Relaxed structures: Ag2In2GaSn3

Biaxial strain was applied to Ag2In2GaSn3 in the (100) plane. Positive strain is tensile. Indices refer to the conventional cell of the ordered crystal (C222). The atoms and the rest of the lattice relaxed, so that the only stress is the imposed one.

Ag2In2GaSn3 (C222), -1% biaxial strain in the (100) plane, relaxed in r2SCAN (doubtful: the k-mesh, or the interpolation on it, may be too coarse):
{"group": "C222", "cell": {"a": 6.268, "b": 8.845, "c": 6.69}, "sites": [["Ag", "4k", 0.25, 0.25, 0.2598], ["Ga", "2d", 0, 0, 0.5], ["In", "4k", 0.25, 0.25, 0.7357], ["Sn", "2a", 0, 0, 0], ["Sn", "2b", 0, 0.5, 0], ["Sn", "2c", 0, 0.5, 0.5]]}

Ag2In2GaSn3 (C222), -1% biaxial strain in the (100) plane, relaxed in PBEsol (doubtful: the k-mesh, or the interpolation on it, may be too coarse):
{"group": "C222", "cell": {"a": 6.428, "b": 8.682, "c": 6.416}, "sites": [["Ag", "4k", 0.25, 0.25, 0.2513], ["Ga", "2d", 0, 0, 0.5], ["In", "4k", 0.25, 0.25, 0.7323], ["Sn", "2a", 0, 0, 0], ["Sn", "2b", 0, 0.5, 0], ["Sn", "2c", 0, 0.5, 0.5]]}

Ag2In2GaSn3 (C222), -1% biaxial strain in the (100) plane, relaxed in HSEsol (doubtful: it relaxed to a cell whose proportions differ from the given one's by over 8%):
{"group": "C222", "cell": {"a": 6.324, "b": 9.111, "c": 6.229}, "sites": [["Ag", "4k", 0.25, 0.25, 0.2457], ["Ga", "2d", 0, 0, 0.5], ["In", "4k", 0.25, 0.25, 0.7329], ["Sn", "2a", 0, 0, 0], ["Sn", "2b", 0, 0.5, 0], ["Sn", "2c", 0, 0.5, 0.5]]}

Ag2In2GaSn3 (C222), -1% biaxial strain in the (100) plane, relaxed in HSE06 (doubtful: it relaxed to a cell whose proportions differ from the given one's by over 8%):
{"group": "C222", "cell": {"a": 6.397, "b": 9.249, "c": 6.324}, "sites": [["Ag", "4k", 0.25, 0.25, 0.2466], ["Ga", "2d", 0, 0, 0.5], ["In", "4k", 0.25, 0.25, 0.7341], ["Sn", "2a", 0, 0, 0], ["Sn", "2b", 0, 0.5, 0], ["Sn", "2c", 0, 0.5, 0.5]]}

Ag2In2GaSn3 (C222), +1% biaxial strain in the (100) plane, relaxed in r2SCAN (doubtful: the k-mesh, or the interpolation on it, may be too coarse):
{"group": "C222", "cell": {"a": 6.102, "b": 9.024, "c": 6.825}, "sites": [["Ag", "4k", 0.25, 0.25, 0.2543], ["Ga", "2d", 0, 0, 0.5], ["In", "4k", 0.25, 0.25, 0.7324], ["Sn", "2a", 0, 0, 0], ["Sn", "2b", 0, 0.5, 0], ["Sn", "2c", 0, 0.5, 0.5]]}

Ag2In2GaSn3 (C222), +1% biaxial strain in the (100) plane, relaxed in PBEsol (doubtful: the k-mesh, or the interpolation on it, may be too coarse):
{"group": "C222", "cell": {"a": 6.238, "b": 8.857, "c": 6.546}, "sites": [["Ag", "4k", 0.25, 0.25, 0.2538], ["Ga", "2d", 0, 0, 0.5], ["In", "4k", 0.25, 0.25, 0.7332], ["Sn", "2a", 0, 0, 0], ["Sn", "2b", 0, 0.5, 0], ["Sn", "2c", 0, 0.5, 0.5]]}

Ag2In2GaSn3 (C222), +1% biaxial strain in the (100) plane, relaxed in HSEsol (doubtful: it relaxed to a cell whose proportions differ from the given one's by over 8%):
{"group": "C222", "cell": {"a": 6.162, "b": 9.295, "c": 6.355}, "sites": [["Ag", "4k", 0.25, 0.25, 0.2465], ["Ga", "2d", 0, 0, 0.5], ["In", "4k", 0.25, 0.25, 0.7321], ["Sn", "2a", 0, 0, 0], ["Sn", "2b", 0, 0.5, 0], ["Sn", "2c", 0, 0.5, 0.5]]}

Ag2In2GaSn3 (C222), +1% biaxial strain in the (100) plane, relaxed in HSE06 (doubtful: it relaxed to a cell whose proportions differ from the given one's by over 8%):
{"group": "C222", "cell": {"a": 6.24, "b": 9.435, "c": 6.452}, "sites": [["Ag", "4k", 0.25, 0.25, 0.2468], ["Ga", "2d", 0, 0, 0.5], ["In", "4k", 0.25, 0.25, 0.733], ["Sn", "2a", 0, 0, 0], ["Sn", "2b", 0, 0.5, 0], ["Sn", "2c", 0, 0.5, 0.5]]}

Ag2In2GaSn3 (C222), +2% biaxial strain in the (100) plane, relaxed in r2SCAN (doubtful: the k-mesh, or the interpolation on it, may be too coarse):
{"group": "C222", "cell": {"a": 6.051, "b": 9.113, "c": 6.892}, "sites": [["Ag", "4k", 0.25, 0.25, 0.2527], ["Ga", "2d", 0, 0, 0.5], ["In", "4k", 0.25, 0.25, 0.7317], ["Sn", "2a", 0, 0, 0], ["Sn", "2b", 0, 0.5, 0], ["Sn", "2c", 0, 0.5, 0.5]]}

Ag2In2GaSn3 (C222), +2% biaxial strain in the (100) plane, relaxed in PBEsol (doubtful: the k-mesh, or the interpolation on it, may be too coarse):
{"group": "C222", "cell": {"a": 6.143, "b": 8.945, "c": 6.61}, "sites": [["Ag", "4k", 0.25, 0.25, 0.2548], ["Ga", "2d", 0, 0, 0.5], ["In", "4k", 0.25, 0.25, 0.7336], ["Sn", "2a", 0, 0, 0], ["Sn", "2b", 0, 0.5, 0], ["Sn", "2c", 0, 0.5, 0.5]]}

Ag2In2GaSn3 (C222), +2% biaxial strain in the (100) plane, relaxed in HSEsol (doubtful: it relaxed to a cell whose proportions differ from the given one's by over 8%):
{"group": "C222", "cell": {"a": 6.113, "b": 9.387, "c": 6.418}, "sites": [["Ag", "4k", 0.25, 0.25, 0.2454], ["Ga", "2d", 0, 0, 0.5], ["In", "4k", 0.25, 0.25, 0.7308], ["Sn", "2a", 0, 0, 0], ["Sn", "2b", 0, 0.5, 0], ["Sn", "2c", 0, 0.5, 0.5]]}

Ag2In2GaSn3 (C222), +2% biaxial strain in the (100) plane, relaxed in HSE06 (doubtful: it relaxed to a cell whose proportions differ from the given one's by over 8%):
{"group": "C222", "cell": {"a": 6.194, "b": 9.529, "c": 6.516}, "sites": [["Ag", "4k", 0.25, 0.25, 0.2452], ["Ga", "2d", 0, 0, 0.5], ["In", "4k", 0.25, 0.25, 0.7315], ["Sn", "2a", 0, 0, 0], ["Sn", "2b", 0, 0.5, 0], ["Sn", "2c", 0, 0.5, 0.5]]}

Ag2In2GaSn3 (C222), +2% biaxial strain in the (100) plane, other dimensions held, relaxed in r2SCAN (doubtful: the k-mesh, or the interpolation on it, may be too coarse):
{"group": "C222", "cell": {"a": 6.177, "b": 9.113, "c": 6.892}, "sites": [["Ag", "4k", 0.25, 0.25, 0.2552], ["Ga", "2d", 0, 0, 0.5], ["In", "4k", 0.25, 0.25, 0.7328], ["Sn", "2a", 0, 0, 0], ["Sn", "2b", 0, 0.5, 0], ["Sn", "2c", 0, 0.5, 0.5]]}

Ag2In2GaSn3 (C222), +2% biaxial strain in the (100) plane, other dimensions held, relaxed in PBEsol (doubtful: the k-mesh, or the interpolation on it, may be too coarse):
{"group": "C222", "cell": {"a": 6.333, "b": 8.945, "c": 6.61}, "sites": [["Ag", "4k", 0.25, 0.25, 0.2542], ["Ga", "2d", 0, 0, 0.5], ["In", "4k", 0.25, 0.25, 0.7329], ["Sn", "2a", 0, 0, 0], ["Sn", "2b", 0, 0.5, 0], ["Sn", "2c", 0, 0.5, 0.5]]}

Ag2In2GaSn3 (C222), +2% biaxial strain in the (100) plane, other dimensions held, relaxed in HSEsol (doubtful: it relaxed to a cell whose proportions differ from the given one's by over 8%):
{"group": "C222", "cell": {"a": 6.236, "b": 9.387, "c": 6.418}, "sites": [["Ag", "4k", 0.25, 0.25, 0.2465], ["Ga", "2d", 0, 0, 0.5], ["In", "4k", 0.25, 0.25, 0.732], ["Sn", "2a", 0, 0, 0], ["Sn", "2b", 0, 0.5, 0], ["Sn", "2c", 0, 0.5, 0.5]]}

Ag2In2GaSn3 (C222), +2% biaxial strain in the (100) plane, other dimensions held, relaxed in HSE06 (doubtful: it relaxed to a cell whose proportions differ from the given one's by over 8%):
{"group": "C222", "cell": {"a": 6.308, "b": 9.529, "c": 6.516}, "sites": [["Ag", "4k", 0.25, 0.25, 0.2463], ["Ga", "2d", 0, 0, 0.5], ["In", "4k", 0.25, 0.25, 0.7327], ["Sn", "2a", 0, 0, 0], ["Sn", "2b", 0, 0.5, 0], ["Sn", "2c", 0, 0.5, 0.5]]}
